Computed properties of AgH4C2N3Se2 (P21/c)

AgH4C2N3Se2 was built from AgH4C2N3S2 (P21/c) by replacing S by Se.

Method
We optimised the atoms and lattice with plane-wave rVV10 in our DFT code, keeping the symmetry. We then ran G0W0@PBEsol (VASP) on the result.

Computing times, on virtual CPUs of a shared AMD EPYC server
Method | k-points | One run
rVV10 (our DFT code) | 6×2×3 | 1.9 min on 2 CPUs
r2SCAN+D3(BJ) (our DFT code) | 6×2×3 | 73 s on 2 CPUs
revPBE0 (VASP) | 3×1×2 | not given
HSE06+D3(BJ) (VASP) | 4×1×2 | not given
G0W0@PBEsol (VASP) | 3×1×2 | not given
evGW0@r2SCAN (VASP) | 3×1×1 | not given
One run is the wall time to compute the 48-atom cell from scratch, at fixed geometry with those k-points, plus any analysis of its bands, orbitals and charges, which differs between methods. Semilocal runs correct the energies, forces and stresses of HSE06+D3(BJ) (VASP) for a coarse k-mesh, and a single run's time leaves them out.

The G0W0@PBEsol gap is rough, as its basis and k-mesh aren't fully converged. The formation energy's elemental references include diamond-cubic C. The geometry comes from the rVV10 functional, which tends to make lattice constants too large, by up to about 3%.

Properties
Band gap (eV): rVV10 gives 1.83, G0W0@PBEsol gives 3.28
Formation energy (eV/atom): rVV10 gives −0.056
Volume per atom (Å³): rVV10 gives 13.83

In rVV10 the gap is direct; the valence edge is mainly Se p and Ag d; the conduction edge is mainly Ag s and Se p. The self-consistent evGW0@r2SCAN in the program VASP gives a band gap of 3.76 eV.

Stability
At 0 K, r2SCAN+D3(BJ) in our DFT code finds a vibration that is very soft or unstable.

Structure
Monoclinic, P21/c (No. 14), with a = 4.422 Å, b = 17.206 Å, c = 9.332 Å, β = 110.8°
H 4e (0.760, 0.2316, 0.045), 4e (0.202, 0.7593, 0.269), 4e (0.361, 0.0846, 0.163), 4e (0.078, 0.1323, 0.006)
C 4e (0.098, 0.1710, 0.217), 4e (0.443, 0.3913, 0.306)
N 4e (0.611, 0.3361, 0.330), 4e (0.193, 0.1274, 0.122), 4e (0.126, 0.7251, 0.339)
Se 4e (0.183, 0.4772, 0.274), 4e (0.272, 0.1573, 0.435)
Ag 4e (0.239, 0.5625, 0.020)